Tetragonal Ba2SnMnO6 from first principles

This crystal was modelled from Sr2ZrVO6 (P4/mmm; itself made from SrVO3 by substitution) by replacing V by Mn, then replacing Sr by Ba, then replacing Zr by Sn.

We optimised the atoms and lattice with plane-wave PBE, keeping the symmetry. For comparison we relaxed it with the machine-learned potential SevenNet-l3i5.

Computing times, on virtual CPUs of a shared Intel Xeon (Granite Rapids) server
Method | k-points | One run
PBE | 6×6×8 | 97 s on 1 CPU
HSE06 | 3×3×5 | 3.1 min on 2 CPUs
SevenNet-l3i5 | n/a | under 1 s on 1 CPU
One run is the wall time to compute the 10-atom cell from scratch, at fixed geometry with those k-points, plus any analysis of its bands, orbitals and charges, which differs between methods.

The density of states is a broadened average over interpolated bands, and can be 20% or more from the value at the Fermi level itself. PBE often misses the gap of magnetic compounds like this one. The formation energy's elemental references include antiferromagnetic fcc Mn. Bulk Ba2SnMnO6 was computed with parallel spins. At its relaxed geometry under PBE, the lower of two antiparallel starts ends about 15 meV per magnetic atom lower, so the moment, gap and stability given are not the ground state's.

The crystal is tetragonal (P4/mmm). Its primitive cell in extended XYZ format, in Å:
10
Lattice="-5.7167 0 0 0 -5.7167 0 0 0 4.0883" pbc="T T T"
O -4.344 -4.344 2.044
O -4.344 -1.373 2.044
O -2.858 -2.858 0
O -1.373 -1.373 2.044
O -1.373 -4.344 2.044
O 0 0 0
Mn 0 0 2.044
Ba 0 -2.858 0
Ba -2.858 0 0
Sn -2.858 -2.858 2.044

At 0 K, SevenNet-l3i5 finds it unstable, with imaginary vibration at the zone centre (down to 164i cm⁻¹).

Formation energy (eV/atom): PBE gives −2.142
Spin moment per atom (μB): PBE gives 0.30
Volume per atom (Å³): PBE gives 13.36, SevenNet-l3i5 gives 13.79
Bulk modulus (GPa): SevenNet-l3i5 gives 128
Density of states at E_F (states/eV per atom): PBE gives 0.15

It has no band gap in PBE, and the states at the Fermi level are mainly O p and Mn d.